Orthorhombic TaTi2PtSi4 from first principles

TaTi2PtSi4 was derived from ZrTi2NiSi4 (Pmm2; itself made from TiSi by substitution) by replacing Ni by Pd, then replacing Zr by Ta, then replacing Pd by Pt.

PBEsol: plane-wave DFT (VASP), gave the structure
PET-OMat-S: machine-learned potential, relaxed for itself

Computing times, on virtual CPUs of a shared server
Method | k-points | One run
PBEsol (VASP) | 10×5×8 | 3 min on 1 CPU
MS2 (VASP) | 10×5×8 | 2 min on 8 CPUs
PET-OMat-S | n/a | under 1 s on 1 CPU
One run is the wall time to compute the 8-atom cell from scratch, at fixed geometry with those k-points, plus any analysis of its bands, orbitals and charges, which differs between methods.

A machine-learned potential finds that this structure, once disturbed, distorts and gains at least 94 meV per atom. The density of states is a broadened average over interpolated bands, and can be 20% or more from the value at the Fermi level itself.

The crystal is orthorhombic (Pmmm). Its primitive cell in fractional coordinates:
a, b, c = 3.674, 7.089, 4.455 Å; α, β, γ = 90°, 90°, 90°
Si 0 0.7418 0.5508
Si 0 0.2582 0.5508
Si 0.5 0.2566 0.0508
Si 0.5 0.7434 0.0508
Ti 0 0.5 0.0508
Ti 0.5 0 0.5508
Pt 0.5 0.5 0.5508
Ta 0 0 0.0508

Method | Formation energy (eV/atom) | Volume per atom (Å³) | Density of states at E_F (states/eV per atom)
PBEsol | −0.493 | 14.50 | 0.75
PET-OMat-S | −0.422 | 15.02 | n/a

It has no band gap in PBEsol, and the states at the Fermi level are mainly Ti d.

At 0 K, PET-OMat-S finds it unstable, with imaginary vibration at the zone centre (down to 121i cm⁻¹).